Relaxed structures: ZnSnN2

The Zn and Sn atoms of ZnSnN2 were arranged in different patterns on the sites that they share. All patterns used one cell of 16 atoms with 8 of these sites, and the atoms and the lattice relaxed.

ZnSnN2 (Pm), relaxed in r2SCAN (VASP):
{"group": "Pm", "cell": {"a": 5.482, "b": 6.764, "c": 5.862, "beta": 90.1}, "sites": [["N", "1a", 0.3708, 0, 0.5681], ["N", "1a", 0.8697, 0, 0.9141], ["N", "1b", 0.3797, 0.5, 0.5759], ["N", "1b", 0.8687, 0.5, 0.9127], ["N", "2c", 0.3756, 0.2502, 0.077], ["N", "2c", 0.8677, 0.2497, 0.4163], ["Sn", "1a", 0.4829, 0, 0.896], ["Sn", "1b", 0.0086, 0.5, 0.5758], ["Sn", "2c", 0.9991, 0.2499, 0.0889], ["Zn", "1a", 0.0058, 0, 0.5689], ["Zn", "1b", 0.4852, 0.5, 0.9034], ["Zn", "2c", 0.4905, 0.2503, 0.4183]]}

ZnSnN2 (Pm), relaxed in LDA (VASP):
{"group": "Pm", "cell": {"a": 5.425, "b": 6.683, "c": 5.79, "beta": 90.12}, "sites": [["N", "1a", 0.3692, 0, 0.5645], ["N", "1a", 0.8712, 0, 0.911], ["N", "1b", 0.3814, 0.5, 0.5755], ["N", "1b", 0.8653, 0.5, 0.9138], ["N", "2c", 0.3776, 0.2518, 0.0778], ["N", "2c", 0.8653, 0.248, 0.4184], ["Sn", "1a", 0.4833, 0, 0.8944], ["Sn", "1b", 0.0085, 0.5, 0.5769], ["Sn", "2c", 0.9995, 0.2498, 0.0899], ["Zn", "1a", 0.0051, 0, 0.57], ["Zn", "1b", 0.4857, 0.5, 0.9034], ["Zn", "2c", 0.4914, 0.2505, 0.4172]]}

ZnSnN2 (Pca21), relaxed in r2SCAN (VASP):
{"group": "Pca2_1", "cell": {"a": 5.846, "b": 6.8, "c": 5.496}, "sites": [["N", "4a", 0.0875, 0.3794, 0.3743], ["N", "4a", 0.0878, 0.8819, 0.367], ["Sn", "4a", 0.071, 0.3581, 0.9924], ["Zn", "4a", 0.0923, 0.8901, 0.0006]]}

ZnSnN2 (Pca21), relaxed in LDA (VASP):
{"group": "Pca2_1", "cell": {"a": 5.775, "b": 6.696, "c": 5.448}, "sites": [["N", "4a", 0.0855, 0.3767, 0.3763], ["N", "4a", 0.091, 0.8844, 0.3646], ["Sn", "4a", 0.0703, 0.3563, 0.9933], ["Zn", "4a", 0.0899, 0.8882, 0.0001]]}

ZnSnN2 (Cm), relaxed in r2SCAN (VASP):
{"group": "Cm", "cell": {"a": 5.876, "b": 3.391, "c": 5.471, "beta": 90.02}, "sites": [["N", "2a", 0.1664, 0.5, 0.8794], ["N", "2a", 0.3323, 0, 0.3645], ["Sn", "2a", 0.1656, 0.5, 0.5103], ["Zn", "2a", 0.3334, 0, 0.9801]]}

ZnSnN2 (Cm), relaxed in LDA (VASP):
{"group": "Cm", "cell": {"a": 5.808, "b": 3.352, "c": 5.409, "beta": 90.0}, "sites": [["N", "2a", 0.1661, 0.5, 0.8817], ["N", "2a", 0.3328, 0, 0.3612], ["Sn", "2a", 0.1661, 0.5, 0.5102], ["Zn", "2a", 0.3329, 0, 0.9813]]}
